Crystal record: NbSnSi4Ge6 (C222)

NbSnSi4Ge6 was built from SnSi2Ge3 (I-4m2; itself made from SiGe by substitution) by replacing 50% of the Sn by Pb in an ordered pattern, then replacing Pb by Nb.

PBE: plane-wave DFT (GPAW), gave the structure
SevenNet-l3i5: machine-learned potential, relaxed for itself
LDA: plane-wave DFT (VASP), relaxed for itself

Computing times, on virtual CPUs of a shared server
Method | k-points | One run
PBE (GPAW) | 5×5×5 | 3.2 min on 2 CPUs
LDA (VASP) | 5×5×5 | not given
r2SCAN (VASP) | 5×5×5 | not given
SevenNet-l3i5 | n/a | under 1 s on 1 CPU
One run is the wall time to compute the 12-atom cell from scratch, at fixed geometry with those k-points, plus any analysis of its bands, orbitals and charges, which differs between methods.

The density of states is a broadened average over interpolated bands, and can be 20% or more from the value at the Fermi level itself. The orbitals' densities at the program's own Fermi level add up to more than the PBE density of states. Two such values in three are over 10% too low, and some by half.

The crystal is orthorhombic (C222). Its primitive cell in POSCAR format:
NbSnSi4Ge6
1.0
-3.9445 3.9445 0
-3.9416 -3.9416 0
1.9708 1.9708 9.1959
Si Ge Nb Sn
4 6 1 1
Direct
0 0.3267 0.6534
0.5 0.8268 0.6535
0.5 0.1732 0.3465
0 0.6733 0.3466
0.768 0.1355 0.8063
0.232 0.6709 0.8063
0.7496 0.5 0.5
0.2504 0 0.5
0.768 0.8645 0.1937
0.232 0.3291 0.1937
0 0 0
0.5 0.5 0

At 0 K, SevenNet-l3i5 finds no imaginary vibration in a supercell of 48 atoms. In PBE it is unstable against its elements.

Property | PBE | SevenNet-l3i5 | LDA
Formation energy (eV/atom) | 0.236 | 0.217 | 0.239
Volume per atom (Å³) | 23.83 | 23.58 | 22.68
Bulk modulus (GPa) | n/a | 66 | n/a
Density of states within 0.4 eV of E_F (states/eV per atom) | 0.31 | n/a | 0.31

It has no band gap in PBE, and the states at the Fermi level are mainly Nb d.